Ba2CaNb3O9 (Cmmm)

Ba2CaNb3O9 was modelled from Ba2CaTi3O9 (Cmmm; itself made from BaTiO3 by substitution) by replacing Ti by Nb.

Method
We optimised the atoms and lattice with plane-wave PBEsol, keeping the symmetry. For comparison we relaxed it with the machine-learned potential MACE-MPA-0.

Computing times, on virtual CPUs of a shared Intel Xeon (Granite Rapids) server
Method | k-points | One run
PBEsol | 6×6×8 | 69 s on 1 CPU
r2SCAN | 6×6×8 | 96 s on 1 CPU
MACE-MPA-0 | n/a | 1.1 s on 1 CPU
One run is the wall time to compute the 15-atom cell from scratch, at fixed geometry with those k-points, plus any analysis of its bands, orbitals and charges, which differs between methods.

A machine-learned potential finds that this structure, once disturbed, distorts and gains at least 6 meV per atom. The density of states is a broadened average over interpolated bands, and can be 20% or more from the value at the Fermi level itself.

Structure
{"space_group": "Cmmm (No. 65)", "abc_angstrom": [5.735, 17.141, 4.032], "angles": [90, 90, 90], "sites": [["O", "4e", 0.25, 0.25, 0], ["O", "4j", 0, 0.3373, 0.5], ["O", "8p", 0.2549, 0.0809, 0], ["O", "2d", 0, 0, 0.5], ["Ca", "2c", 0, 0.5, 0.5], ["Nb", "4i", 0, 0.3352, 0], ["Nb", "2a", 0, 0, 0], ["Ba", "4j", 0, 0.1664, 0.5]]}

Stability
At 0 K, MACE-MPA-0 finds it unstable, with imaginary vibration at the zone centre (down to 123i cm⁻¹).

Properties
Property | Method and value
Formation energy (eV/atom) | PBEsol gives −2.913, MACE-MPA-0 gives −2.874
Volume per atom (Å³) | PBEsol gives 13.21, MACE-MPA-0 gives 13.90
Bulk modulus (GPa) | MACE-MPA-0 gives 165
Density of states within 0.4 eV of E_F (states/eV per atom) | PBEsol gives 0.24

It has no band gap in PBEsol.